Crystal record: Ga2Al2S2TeSe3 (P1)

Ga2Al2S2TeSe3 was derived from GaAlSSe2 (Cc; itself made from Ga2Se3 by substitution) by replacing 25% of the Se by Te in an ordered pattern.

We optimised the atoms and lattice with plane-wave r2SCAN in our DFT code. We then ran the hybrid HSE06 (our DFT code) on the result. For comparison we relaxed it with PBEsol (our DFT code).

Computing times, on virtual CPUs of a shared AMD EPYC server
Method | k-points | One run
r2SCAN (our DFT code) | 5×5×4 | 2.7 min on 1 CPU
PBEsol (our DFT code) | 5×5×4 | 78 s on 1 CPU
MS2 (GPAW) | 5×5×4 | not given
HSE06 (our DFT code) | 3×3×2 | 66 s on 1 CPU
DD-RSH-CAM (our DFT code) | 3×3×2 | 90 s on 1 CPU
One run is the wall time to compute the 10-atom cell from scratch, at fixed geometry with those k-points, plus any analysis of its bands, orbitals and charges, which differs between methods. One run of DD-RSH-CAM (our DFT code) leaves out the run for its permittivity.

Spin-orbit coupling is left out of the properties listed below, though the crystal holds Te. The formation energy's elemental references include the S8 molecule.

The crystal is triclinic (P1). Its primitive cell in JSON:
{"lattice_angstrom": [[-6.8635, -0.0445, -0.0042], [3.5393, 5.814, 0.0215], [1.0851, -1.9114, -6.4304]], "species": ["Al", "Al", "S", "S", "Ga", "Ga", "Te", "Se", "Se", "Se"], "fractional": [[0.72, 0.215, 0.4961], [0.2071, 0.7268, 0.9926], [0.7657, 0.96, 0.6247], [0.9551, 0.7694, 0.125], [0.425, 0.5976, 0.5106], [0.6034, 0.4205, 0.9992], [0.2404, 0.3916, 0.1077], [0.4329, 0.2708, 0.6193], [0.1007, 0.6121, 0.614], [0.6091, 0.0958, 0.1156]]}

Property | Method and value
Band gap (eV) | r2SCAN gives 2.49, HSE06 gives 2.95, PBEsol gives 1.86
Formation energy (eV/atom) | r2SCAN gives −0.844, PBEsol gives −0.676
Volume per atom (Å³) | r2SCAN gives 25.54, PBEsol gives 24.72
Mean static permittivity | r2SCAN gives 9.2, PBEsol gives 10.5

In r2SCAN the gap is direct; the valence edge is mainly S p and Te p.

At 0 K, r2SCAN finds no imaginary vibration at the zone centre. Its r2SCAN energy of mixing from GaAlSSe2 and GaAlSTe2 in the Cc structure is +5 meV/atom.